Relaxed structures: Mn6SiSnC2

Biaxial strain was applied to Mn6SiSnC2 in the (001) plane. Positive strain is tensile. The atoms and the rest of the lattice relaxed, so that the only stress is the imposed one.

Mn6SiSnC2 (P4/mmm), spin-polarized, relaxed in PBEsol (GPAW):
{"group": "P4/mmm", "cell": {"a": 5.362, "c": 3.77}, "sites": [["C", "2e", 0, 0.5, 0.5], ["Mn", "2f", 0, 0.5, 0], ["Mn", "4k", 0.2619, 0.2619, 0.5], ["Si", "1c", 0.5, 0.5, 0], ["Sn", "1a", 0, 0, 0]]}

Mn6SiSnC2 (P4/mmm), -1.2% biaxial strain in the (001) plane, spin-polarized, relaxed in PBEsol (GPAW):
{"group": "P4/mmm", "cell": {"a": 5.299, "c": 3.793}, "sites": [["C", "2e", 0, 0.5, 0.5], ["Mn", "2f", 0, 0.5, 0], ["Mn", "4k", 0.2611, 0.2611, 0.5], ["Si", "1c", 0.5, 0.5, 0], ["Sn", "1a", 0, 0, 0]]}

Mn6SiSnC2 (P4/mmm), +1.2% biaxial strain in the (001) plane, spin-polarized, relaxed in PBEsol (GPAW):
{"group": "P4/mmm", "cell": {"a": 5.427, "c": 3.748}, "sites": [["C", "2e", 0, 0.5, 0.5], ["Mn", "2f", 0, 0.5, 0], ["Mn", "4k", 0.2627, 0.2627, 0.5], ["Si", "1c", 0.5, 0.5, 0], ["Sn", "1a", 0, 0, 0]]}

Mn6SiSnC2 (P4/mmm), +2.4% biaxial strain in the (001) plane, spin-polarized, relaxed in PBEsol (GPAW):
{"group": "P4/mmm", "cell": {"a": 5.492, "c": 3.727}, "sites": [["C", "2e", 0, 0.5, 0.5], ["Mn", "2f", 0, 0.5, 0], ["Mn", "4k", 0.2638, 0.2638, 0.5], ["Si", "1c", 0.5, 0.5, 0], ["Sn", "1a", 0, 0, 0]]}

Mn6SiSnC2 (P4/mmm), +2.4% biaxial strain in the (001) plane, other dimensions held, spin-polarized, relaxed in PBEsol (GPAW):
{"group": "P4/mmm", "cell": {"a": 5.492, "c": 3.769}, "sites": [["C", "2e", 0, 0.5, 0.5], ["Mn", "2f", 0, 0.5, 0], ["Mn", "4k", 0.2635, 0.2635, 0.5], ["Si", "1c", 0.5, 0.5, 0], ["Sn", "1a", 0, 0, 0]]}
